Relaxed structures: YNiBi

In YNiBi, every Y atom was replaced by Sc or Lu. Each began in the structure of YNiBi, and the atoms and the lattice relaxed within its symmetry.

YNiBi (F-43m), relaxed in PBEsol (VASP):
{"group": "F-43m", "cell": {"a": 6.39}, "sites": [["Bi", "4a", 0, 0, 0], ["Ni", "4c", 0.25, 0.25, 0.25], ["Y", "4b", 0, 0, 0.5]]}

YNiBi (F-43m), relaxed in WC (GPAW):
{"group": "F-43m", "cell": {"a": 6.394}, "sites": [["Bi", "4a", 0, 0, 0], ["Ni", "4c", 0.25, 0.25, 0.25], ["Y", "4b", 0, 0, 0.5]]}

ScNiBi (F-43m), relaxed in PBEsol (VASP):
{"group": "F-43m", "cell": {"a": 6.167}, "sites": [["Bi", "4a", 0, 0, 0], ["Ni", "4c", 0.25, 0.25, 0.25], ["Sc", "4b", 0, 0, 0.5]]}

ScNiBi (F-43m), relaxed in WC (GPAW):
{"group": "F-43m", "cell": {"a": 6.169}, "sites": [["Bi", "4a", 0, 0, 0], ["Ni", "4c", 0.25, 0.25, 0.25], ["Sc", "4b", 0, 0, 0.5]]}

LuNiBi (F-43m), relaxed in PBEsol (VASP):
{"group": "F-43m", "cell": {"a": 6.31}, "sites": [["Bi", "4a", 0, 0, 0], ["Lu", "4b", 0, 0, 0.5], ["Ni", "4c", 0.25, 0.25, 0.25]]}

LuNiBi (F-43m), relaxed in WC (GPAW):
{"group": "F-43m", "cell": {"a": 6.312}, "sites": [["Bi", "4a", 0, 0, 0], ["Lu", "4b", 0, 0, 0.5], ["Ni", "4c", 0.25, 0.25, 0.25]]}

ScNiBi (F-43m), held on the lattice of YNiBi, spin-polarized, relaxed in PBEsol (VASP):
{"group": "F-43m", "cell": {"a": 6.39}, "sites": [["Bi", "4a", 0, 0, 0], ["Ni", "4c", 0.25, 0.25, 0.25], ["Sc", "4b", 0, 0, 0.5]]}

ScNiBi (F-43m), held on the lattice of YNiBi, spin-polarized, relaxed in WC (GPAW):
{"group": "F-43m", "cell": {"a": 6.394}, "sites": [["Bi", "4a", 0, 0, 0], ["Ni", "4c", 0.25, 0.25, 0.25], ["Sc", "4b", 0, 0, 0.5]]}
